Relaxed structures: PuGe3

In PuGe3, every Ge atom was replaced by Si or In. Each began in the structure of PuGe3, and the atoms and the lattice relaxed within its symmetry.

PuGe3 (P4/mmm), spin-polarized, relaxed in r2SCAN (VASP):
{"group": "P4/mmm", "cell": {"a": 4.256, "c": 4.19}, "sites": [["Ge", "1c", 0.5, 0.5, 0], ["Ge", "2e", 0, 0.5, 0.5], ["Pu", "1a", 0, 0, 0]]}

PuSi3 (P4/mmm), spin-polarized, relaxed in r2SCAN (VASP):
{"group": "P4/mmm", "cell": {"a": 4.058, "c": 3.953}, "sites": [["Pu", "1a", 0, 0, 0], ["Si", "1c", 0.5, 0.5, 0], ["Si", "2e", 0, 0.5, 0.5]]}

PuIn3 (P4/mmm), spin-polarized, not the ground state, relaxed in PBEsol (our DFT code):
{"group": "P4/mmm", "cell": {"a": 4.574, "c": 4.589}, "sites": [["In", "1c", 0.5, 0.5, 0], ["In", "2e", 0, 0.5, 0.5], ["Pu", "1a", 0, 0, 0]]}

PuIn3 (P4/mmm), spin-polarized, not the ground state, relaxed in r2SCAN (VASP):
{"group": "P4/mmm", "cell": {"a": 4.649, "c": 4.635}, "sites": [["In", "1c", 0.5, 0.5, 0], ["In", "2e", 0, 0.5, 0.5], ["Pu", "1a", 0, 0, 0]]}
